Relaxed structures: SnSi7

In SnSi7, every Sn atom was replaced by Ge or Pb. Each began in the structure of SnSi7, and the atoms and the lattice relaxed within its symmetry.

SnSi7 (Cmm2), relaxed in r2SCAN (VASP):
{"group": "Cmm2", "cell": {"a": 3.929, "b": 9.522, "c": 9.792}, "sites": [["Si", "2a", 0, 0, 0.8148], ["Si", "2b", 0, 0.5, 0.3433], ["Si", "2b", 0, 0.5, 0.6805], ["Si", "4e", 0, 0.1824, 0.9797], ["Si", "4e", 0, 0.3198, 0.5112], ["Sn", "2a", 0, 0, 0.1795]]}

SnSi7 (Cmm2), relaxed in SCAN+rVV10 (VASP):
{"group": "Cmm2", "cell": {"a": 3.916, "b": 9.475, "c": 9.756}, "sites": [["Si", "2a", 0, 0, 0.8145], ["Si", "2b", 0, 0.5, 0.3435], ["Si", "2b", 0, 0.5, 0.6804], ["Si", "4e", 0, 0.1824, 0.9796], ["Si", "4e", 0, 0.3196, 0.5113], ["Sn", "2a", 0, 0, 0.1797]]}

SnSi7 (Cmm2), relaxed in LDA (SIESTA):
{"group": "Cmm2", "cell": {"a": 3.921, "b": 9.488, "c": 9.754}, "sites": [["Si", "2a", 0, 0, 0.8148], ["Si", "2b", 0, 0.5, 0.3428], ["Si", "2b", 0, 0.5, 0.6806], ["Si", "4e", 0, 0.1823, 0.9801], ["Si", "4e", 0, 0.3197, 0.5111], ["Sn", "2a", 0, 0, 0.1794]]}

GeSi7 (Cmm2), relaxed in r2SCAN (VASP):
{"group": "Cmm2", "cell": {"a": 3.859, "b": 9.422, "c": 9.475}, "sites": [["Ge", "2a", 0, 0, 0.1794], ["Si", "2a", 0, 0, 0.8199], ["Si", "2b", 0, 0.5, 0.3258], ["Si", "2b", 0, 0.5, 0.6791], ["Si", "4e", 0, 0.1796, 0.9958], ["Si", "4e", 0, 0.3209, 0.5021]]}

GeSi7 (Cmm2), relaxed in PBEsol (VASP):
{"group": "Cmm2", "cell": {"a": 3.856, "b": 9.419, "c": 9.474}, "sites": [["Ge", "2a", 0, 0, 0.1793], ["Si", "2a", 0, 0, 0.8199], ["Si", "2b", 0, 0.5, 0.3258], ["Si", "2b", 0, 0.5, 0.679], ["Si", "4e", 0, 0.1795, 0.9958], ["Si", "4e", 0, 0.3209, 0.5022]]}

GeSi7 (Cmm2), relaxed in SCAN+rVV10 (VASP):
{"group": "Cmm2", "cell": {"a": 3.847, "b": 9.38, "c": 9.438}, "sites": [["Ge", "2a", 0, 0, 0.1792], ["Si", "2a", 0, 0, 0.8198], ["Si", "2b", 0, 0.5, 0.3257], ["Si", "2b", 0, 0.5, 0.6793], ["Si", "4e", 0, 0.1797, 0.9957], ["Si", "4e", 0, 0.3209, 0.5023]]}

GeSi7 (Cmm2), relaxed in LDA (SIESTA):
{"group": "Cmm2", "cell": {"a": 3.853, "b": 9.398, "c": 9.451}, "sites": [["Ge", "2a", 0, 0, 0.1793], ["Si", "2a", 0, 0, 0.8199], ["Si", "2b", 0, 0.5, 0.326], ["Si", "2b", 0, 0.5, 0.6791], ["Si", "4e", 0, 0.1796, 0.9956], ["Si", "4e", 0, 0.3209, 0.5022]]}

PbSi7 (Cmm2), relaxed in r2SCAN (VASP):
{"group": "Cmm2", "cell": {"a": 3.935, "b": 9.579, "c": 9.918}, "sites": [["Pb", "2a", 0, 0, 0.1786], ["Si", "2a", 0, 0, 0.8133], ["Si", "2b", 0, 0.5, 0.3512], ["Si", "2b", 0, 0.5, 0.6808], ["Si", "4e", 0, 0.1834, 0.9732], ["Si", "4e", 0, 0.3197, 0.5149]]}

PbSi7 (Cmm2), relaxed in PBEsol (VASP):
{"group": "Cmm2", "cell": {"a": 3.916, "b": 9.59, "c": 9.923}, "sites": [["Pb", "2a", 0, 0, 0.1776], ["Si", "2a", 0, 0, 0.8132], ["Si", "2b", 0, 0.5, 0.3525], ["Si", "2b", 0, 0.5, 0.6805], ["Si", "4e", 0, 0.183, 0.9727], ["Si", "4e", 0, 0.3198, 0.5154]]}

PbSi7 (Cmm2), relaxed in SCAN+rVV10 (VASP):
{"group": "Cmm2", "cell": {"a": 3.922, "b": 9.508, "c": 9.864}, "sites": [["Pb", "2a", 0, 0, 0.1792], ["Si", "2a", 0, 0, 0.8132], ["Si", "2b", 0, 0.5, 0.3498], ["Si", "2b", 0, 0.5, 0.6806], ["Si", "4e", 0, 0.1832, 0.9744], ["Si", "4e", 0, 0.3196, 0.5141]]}

PbSi7 (Cmm2), relaxed in LDA (SIESTA):
{"group": "Cmm2", "cell": {"a": 3.917, "b": 9.565, "c": 9.893}, "sites": [["Pb", "2a", 0, 0, 0.1777], ["Si", "2a", 0, 0, 0.8133], ["Si", "2b", 0, 0.5, 0.3518], ["Si", "2b", 0, 0.5, 0.6807], ["Si", "4e", 0, 0.1831, 0.9731], ["Si", "4e", 0, 0.3198, 0.5152]]}

GeSi7 (Cmm2), held on the lattice of SnSi7, relaxed in r2SCAN (VASP):
{"group": "Cmm2", "cell": {"a": 3.93, "b": 9.521, "c": 9.791}, "sites": [["Ge", "2a", 0, 0, 0.1793], ["Si", "2a", 0, 0, 0.82], ["Si", "2b", 0, 0.5, 0.3259], ["Si", "2b", 0, 0.5, 0.6791], ["Si", "4e", 0, 0.1789, 0.9956], ["Si", "4e", 0, 0.3218, 0.5023]]}

GeSi7 (Cmm2), held on the lattice of SnSi7, relaxed in PBEsol (VASP):
{"group": "Cmm2", "cell": {"a": 3.926, "b": 9.507, "c": 9.78}, "sites": [["Ge", "2a", 0, 0, 0.1794], ["Si", "2a", 0, 0, 0.8199], ["Si", "2b", 0, 0.5, 0.3259], ["Si", "2b", 0, 0.5, 0.6791], ["Si", "4e", 0, 0.1787, 0.9956], ["Si", "4e", 0, 0.3219, 0.5023]]}

GeSi7 (Cmm2), held on the lattice of SnSi7, relaxed in SCAN+rVV10 (VASP):
{"group": "Cmm2", "cell": {"a": 3.917, "b": 9.473, "c": 9.755}, "sites": [["Ge", "2a", 0, 0, 0.1794], ["Si", "2a", 0, 0, 0.8199], ["Si", "2b", 0, 0.5, 0.3258], ["Si", "2b", 0, 0.5, 0.6792], ["Si", "4e", 0, 0.1789, 0.9956], ["Si", "4e", 0, 0.3217, 0.5023]]}

GeSi7 (Cmm2), held on the lattice of SnSi7, relaxed in LDA (SIESTA):
{"group": "Cmm2", "cell": {"a": 3.924, "b": 9.484, "c": 9.751}, "sites": [["Ge", "2a", 0, 0, 0.1793], ["Si", "2a", 0, 0, 0.8199], ["Si", "2b", 0, 0.5, 0.326], ["Si", "2b", 0, 0.5, 0.6792], ["Si", "4e", 0, 0.1789, 0.9955], ["Si", "4e", 0, 0.3218, 0.5023]]}
